PbIrPAs (P3m1)

PbIrPAs was derived from PbRuPAs (P3m1; itself made from InP by substitution) by replacing Ru by Ir.

Method
r2SCAN: meta-GGA DFT (VASP), gave the structure
PBEsol: plane-wave DFT (Quantum ESPRESSO), relaxed for itself
PET-OMAD-S: machine-learned potential, relaxed for itself
WC: plane-wave DFT with the Wu-Cohen GGA (GPAW), relaxed for itself

Computing times, on virtual CPUs of a shared server
Method | k-points | One run
r2SCAN (VASP) | 12×12×5 | not given
r2SCAN (GPAW) | 12×12×5 | 2.3 min on 4 CPUs
PBEsol (Quantum ESPRESSO) | 12×12×5 | not given
WC (GPAW) | 12×12×5 | 1.8 min on 2 CPUs
r2SCAN (GPAW, second run) | 12×12×5 | 6.1 min on 2 CPUs
PET-OMAD-S | n/a | under 1 s on 1 CPU
One run is the wall time to compute the 4-atom cell from scratch, at fixed geometry with those k-points, plus any analysis of its bands, orbitals and charges, which differs between methods.

A machine-learned potential finds that this structure, once disturbed, distorts and gains at least 8 meV per atom. The density of states is a broadened average over interpolated bands, and can be 20% or more from the value at the Fermi level itself. The formation energy's elemental references include orthorhombic P. The Fermi velocity is from interpolated bands, which at times puts it 10 to 20% too low.

Structure
The crystal is trigonal (P3m1). Its primitive cell in POSCAR format:
PbIrPAs
1.0
3.7304 0 0
-1.8652 3.2306 0
0 0 8.3201
P As Ir Pb
1 1 1 1
Direct
0 0 0.9336
0.6667 0.3333 0.2974
0.6667 0.3333 0.0093
0 0 0.5097

Stability
At 0 K, PET-OMAD-S finds almost no stiffness against one strain.

Properties
Property | r2SCAN | PBEsol | PET-OMAD-S | WC
Formation energy (eV/atom) | −0.051 | 0.050 | 0.059 | 0.042
Volume per atom (Å³) | 25.07 | 23.73 | 23.65 | 23.74
Density of states at E_F (states/eV per atom) | 0.39 | 0.47 | n/a | 0.48
Mean Fermi velocity (10⁵ m/s) | 6.9 | 6.1 | n/a | 5.9

It has no band gap in r2SCAN, and the states at the Fermi level are mainly Ir d and As p.